Relaxed structures: HfPtPd2

One point defect at a time was put into HfPtPd2: Pd vacancy; Hf vacancy; Pt-on-Hf antisite. The perfect cell has 32 atoms. Its lattice was held, and the atoms relaxed.

A neutral Pd vacancy in HfPtPd2 (Cmcm), 32-atom cell, relaxed in r2SCAN:
31
Lattice="-5.6129 0 -4.626 5.6129 0 -4.626 0 -9.7979 -4.626" pbc="T T T"
Hf -0.015 -8.135 -12.722
Pd -1.409 -9.048 -10.368
Pd 1.412 -9.029 -10.419
Pt -0.002 -6.54 -10.405
Pt -2.803 -8.196 -8.096
Pt 2.794 -8.164 -8.096
Hf -0.035 -8.148 -8.096
Pd -4.222 -5.68 -8.096
Pd -1.391 -5.677 -8.096
Pd 1.395 -5.675 -8.096
Pd 4.217 -5.678 -8.096
Hf -2.801 -3.225 -8.096
Pt 0.013 -3.249 -8.096
Hf 2.841 -3.167 -8.096
Pd -1.411 -0.772 -8.096
Pd 1.454 -0.787 -8.096
Pd -1.409 -9.048 -5.824
Pd 1.412 -9.029 -5.772
Hf -2.807 -6.573 -5.787
Hf 2.806 -6.573 -5.778
Pt -0.002 -6.54 -5.786
Pd -4.214 -4.11 -5.78
Pd -1.387 -4.11 -5.781
Pd 1.399 -4.11 -5.785
Pd 4.226 -4.11 -5.784
Hf -0.025 -1.662 -5.768
Pt -2.789 -1.627 -5.774
Pt 2.824 -1.627 -5.791
Pt 0.001 -3.249 -3.47
Pd 1.37 -0.774 -3.47
Hf -0.025 -1.662 -1.171

A neutral Pd vacancy in HfPtPd2 (Cmcm), 32-atom cell, relaxed in PBEsol:
31
Lattice="-5.5869 0 -4.5936 5.5869 0 -4.5936 0 -9.7303 -4.5936" pbc="T T T"
Hf -0.012 -8.087 -12.632
Pd -1.408 -8.974 -10.305
Pd 1.408 -8.962 -10.344
Pt -0.002 -6.485 -10.331
Pt -2.789 -8.152 -8.039
Hf -0.036 -8.106 -8.039
Pt 2.779 -8.116 -8.039
Pd -4.205 -5.649 -8.039
Pd -1.38 -5.645 -8.039
Pd 1.385 -5.641 -8.039
Pd 4.201 -5.645 -8.039
Hf -2.788 -3.21 -8.039
Pt 0.013 -3.235 -8.039
Hf 2.827 -3.153 -8.039
Pd -1.406 -0.776 -8.039
Pd 1.446 -0.786 -8.039
Pd -1.408 -8.974 -5.773
Pd 1.408 -8.962 -5.734
Hf -2.793 -6.521 -5.746
Pt -0.002 -6.485 -5.746
Hf 2.794 -6.521 -5.738
Pd -4.199 -4.076 -5.739
Pd -1.377 -4.075 -5.74
Pd 1.388 -4.076 -5.745
Pd 4.21 -4.075 -5.744
Pt -2.779 -1.608 -5.735
Hf -0.025 -1.639 -5.723
Pt 2.808 -1.608 -5.749
Pt 0.003 -3.243 -3.445
Pd 1.378 -0.775 -3.445
Hf -0.025 -1.639 -1.167

A neutral Hf vacancy in HfPtPd2 (Cmcm), 32-atom cell, relaxed in r2SCAN:
{"group": "Fmm2", "cell": {"a": 9.252, "b": 11.226, "c": 19.596}, "sites": [["Hf", "4a", 0, 0, 0.711], ["Hf", "8b", 0.25, 0.25, 0.2889], ["Hf", "8c", 0, 0.2498, 0.46], ["Hf", "8d", 0.2495, 0, 0.0409], ["Pd", "8c", 0, 0.123, 0.3323], ["Pd", "8c", 0, 0.1241, 0.8362], ["Pd", "8c", 0, 0.1256, 0.0854], ["Pd", "8c", 0, 0.1259, 0.5853], ["Pd", "16e", 0.2467, 0.124, 0.1657], ["Pd", "16e", 0.2489, 0.1242, 0.4149], ["Pt", "4a", 0, 0, 0.4579], ["Pt", "4a", 0, 0, 0.9594], ["Pt", "8b", 0.25, 0.25, 0.0419], ["Pt", "8c", 0, 0.2482, 0.7086], ["Pt", "8d", 0.2482, 0, 0.7901]]}

A neutral Hf vacancy in HfPtPd2 (Cmcm), 32-atom cell, relaxed in PBEsol:
{"group": "Fmm2", "cell": {"a": 9.187, "b": 11.174, "c": 19.461}, "sites": [["Hf", "4a", 0, 0, 0.7105], ["Hf", "8b", 0.25, 0.25, 0.2894], ["Hf", "8c", 0, 0.2498, 0.4595], ["Hf", "8d", 0.2494, 0, 0.0412], ["Pd", "8c", 0, 0.1228, 0.3322], ["Pd", "8c", 0, 0.1236, 0.8357], ["Pd", "8c", 0, 0.1257, 0.0853], ["Pd", "8c", 0, 0.1263, 0.5851], ["Pd", "16e", 0.2468, 0.1242, 0.1661], ["Pd", "16e", 0.2492, 0.1239, 0.4151], ["Pt", "4a", 0, 0, 0.4575], ["Pt", "4a", 0, 0, 0.9588], ["Pt", "8b", 0.25, 0.25, 0.0425], ["Pt", "8c", 0, 0.249, 0.7081], ["Pt", "8d", 0.2492, 0, 0.7904]]}

A neutral Pt-on-Hf antisite in HfPtPd2 (Cmcm), 32-atom cell, relaxed in r2SCAN:
{"group": "Fmm2", "cell": {"a": 9.252, "b": 11.226, "c": 19.596}, "sites": [["Hf", "4a", 0, 0, 0.7112], ["Hf", "8b", 0.25, 0.25, 0.2898], ["Hf", "8c", 0, 0.249, 0.9602], ["Hf", "8d", 0.2494, 0, 0.5398], ["Pd", "8c", 0, 0.1231, 0.8356], ["Pd", "8c", 0, 0.1257, 0.3354], ["Pd", "8c", 0, 0.1258, 0.0843], ["Pd", "8c", 0, 0.126, 0.5853], ["Pd", "16e", 0.249, 0.1236, 0.1655], ["Pd", "16e", 0.2497, 0.1241, 0.4146], ["Pt", "4a", 0, 0, 0.2107], ["Pt", "4a", 0, 0, 0.4588], ["Pt", "4a", 0, 0, 0.9589], ["Pt", "8b", 0.25, 0.25, 0.0418], ["Pt", "8c", 0, 0.2486, 0.7087], ["Pt", "8d", 0.2492, 0, 0.2892]]}

A neutral Pt-on-Hf antisite in HfPtPd2 (Cmcm), 32-atom cell, relaxed in PBEsol:
{"group": "Fmm2", "cell": {"a": 9.187, "b": 11.174, "c": 19.461}, "sites": [["Hf", "4a", 0, 0, 0.7106], ["Hf", "8b", 0.25, 0.25, 0.2903], ["Hf", "8c", 0, 0.2492, 0.9598], ["Hf", "8d", 0.2495, 0, 0.5401], ["Pd", "8c", 0, 0.1229, 0.8352], ["Pd", "8c", 0, 0.1251, 0.335], ["Pd", "8c", 0, 0.1259, 0.0842], ["Pd", "8c", 0, 0.1263, 0.585], ["Pd", "16e", 0.2491, 0.1238, 0.1658], ["Pd", "16e", 0.2497, 0.1238, 0.4149], ["Pt", "4a", 0, 0, 0.2103], ["Pt", "4a", 0, 0, 0.4583], ["Pt", "4a", 0, 0, 0.9584], ["Pt", "8b", 0.25, 0.25, 0.0424], ["Pt", "8c", 0, 0.2491, 0.7081], ["Pt", "8d", 0.2489, 0, 0.2897]]}
